Relaxed structures: VRh2Ga

One point defect at a time was put into VRh2Ga: V vacancy; Ga-on-V antisite. The perfect cell has 32 atoms. Its lattice was held, and the atoms relaxed.

A neutral V vacancy in VRh2Ga (I4/mmm), 32-atom cell, spin-polarized, relaxed in r2SCAN:
{"group": "I4/mmm", "cell": {"a": 7.943, "c": 13.774}, "sites": [["Ga", "4d", 0, 0.5, 0.25], ["Ga", "4e", 0, 0, 0.2481], ["Ga", "8h", 0.2396, 0.2396, 0], ["Rh", "16n", 0, 0.2474, 0.3773], ["Rh", "16n", 0, 0.2556, 0.1293], ["V", "2b", 0, 0, 0.5], ["V", "4c", 0, 0.5, 0], ["V", "8f", 0.25, 0.25, 0.25]]}

A neutral V vacancy in VRh2Ga (I4/mmm), 32-atom cell, spin-polarized, relaxed in PBEsol:
{"group": "I4/mmm", "cell": {"a": 7.817, "c": 13.971}, "sites": [["Ga", "4d", 0, 0.5, 0.25], ["Ga", "4e", 0, 0, 0.2497], ["Ga", "8h", 0.2382, 0.2382, 0], ["Rh", "16n", 0, 0.2478, 0.3779], ["Rh", "16n", 0, 0.2542, 0.1298], ["V", "2b", 0, 0, 0.5], ["V", "4c", 0, 0.5, 0], ["V", "8f", 0.25, 0.25, 0.25]]}

A neutral Ga-on-V antisite in VRh2Ga (I4/mmm), 32-atom cell, spin-polarized, relaxed in r2SCAN:
{"group": "I4/mmm", "cell": {"a": 7.943, "c": 13.774}, "sites": [["Ga", "2a", 0, 0, 0], ["Ga", "4d", 0, 0.5, 0.25], ["Ga", "4e", 0, 0, 0.2488], ["Ga", "8h", 0.2454, 0.2454, 0.5], ["Rh", "16n", 0, 0.2489, 0.3731], ["Rh", "16n", 0, 0.251, 0.1245], ["V", "2b", 0, 0, 0.5], ["V", "4c", 0, 0.5, 0], ["V", "8f", 0.25, 0.25, 0.25]]}

A neutral Ga-on-V antisite in VRh2Ga (I4/mmm), 32-atom cell, spin-polarized, relaxed in PBEsol:
{"group": "I4/mmm", "cell": {"a": 7.817, "c": 13.971}, "sites": [["Ga", "2a", 0, 0, 0], ["Ga", "4d", 0, 0.5, 0.25], ["Ga", "4e", 0, 0, 0.2496], ["Ga", "8h", 0.2478, 0.2478, 0.5], ["Rh", "16n", 0, 0.2487, 0.3745], ["Rh", "16n", 0, 0.2525, 0.1259], ["V", "2b", 0, 0, 0.5], ["V", "4c", 0, 0.5, 0], ["V", "8f", 0.25, 0.25, 0.25]]}
